Computed properties of Sc8Zr2LiZn (I4/mmm)

Sc8Zr2LiZn was derived from Sc4ZrZn (P4/mmm) by replacing 50% of the Zn by Hg in an ordered pattern, then replacing Hg by Li.

We optimised the atoms and lattice with plane-wave r2SCAN in our DFT code, keeping the symmetry. For comparison we relaxed it with the hybrid HSEsol (our DFT code), PBEsol (our DFT code) and the machine-learned potential MACE-MPA-0.

Computing times, on virtual CPUs of a shared AMD EPYC server
Method | k-points | One run
r2SCAN (our DFT code) | 7×7×7 | 1.8 min on 1 CPU
PBEsol (our DFT code) | 7×7×7 | 56 s on 1 CPU
MS-PBEl (VASP) | 7×7×7 | not given
r2SCAN+SOC (our DFT code) | 7×7×7 | 74 s on 4 CPUs
HSEsol (our DFT code) | 7×7×7 | 74 s on 16 CPUs
MACE-MPA-0 | n/a | under 1 s on 1 CPU
One run is the wall time to compute the 12-atom cell from scratch, at fixed geometry with those k-points, plus any analysis of its bands, orbitals and charges, which differs between methods.

HSEsol tends to make a metal's bands too wide and its moments too large, so a GGA is often nearer to measurement. HSEsol is HSE06's screened hybrid on PBEsol in place of PBE. The density of states is a broadened average over interpolated bands, and can be 20% or more from the value at the Fermi level itself.

The crystal is tetragonal (I4/mmm). Its primitive cell in POSCAR format:
Sc8Zr2LiZn
1.0
-3.2653 0 -3.2653
-3.2653 0 3.2653
3.2653 12.8239 0
Sc Li Zn Zr
8 1 1 2
Direct
0.1819 0.1819 0.3639
0.6819 0.6819 0.3639
0.3181 0.3181 0.6361
0.8181 0.8181 0.6361
0.0862 0.5862 0.1724
0.5856 0.0856 0.1713
0.4138 0.9138 0.8276
0.9144 0.4144 0.8287
0.25 0.75 0.5
0.75 0.25 0.5
0 0 0
0.5 0.5 0

At 0 K, r2SCAN finds no imaginary vibration at the zone centre.

Property | r2SCAN | HSEsol | PBEsol | MACE-MPA-0
Formation energy (eV/atom) | −0.025 | n/a | −0.018 | −0.016
Volume per atom (Å³) | 22.79 | 22.38 | 21.72 | 22.63
Bulk modulus (GPa) | n/a | n/a | 63 | 50
Density of states within 0.4 eV of E_F (states/eV per atom) | 1.28 | 0.87 | 1.38 | n/a
Shear modulus (GPa) | n/a | n/a | 36 | 32
Debye temperature from elasticity (K) | n/a | n/a | 359 | 341
Highest phonon at Γ (cm⁻¹) | 375 | n/a | 373 | 344

It has no band gap in r2SCAN, and the states at the Fermi level are mainly Sc d. It has none in HSEsol either.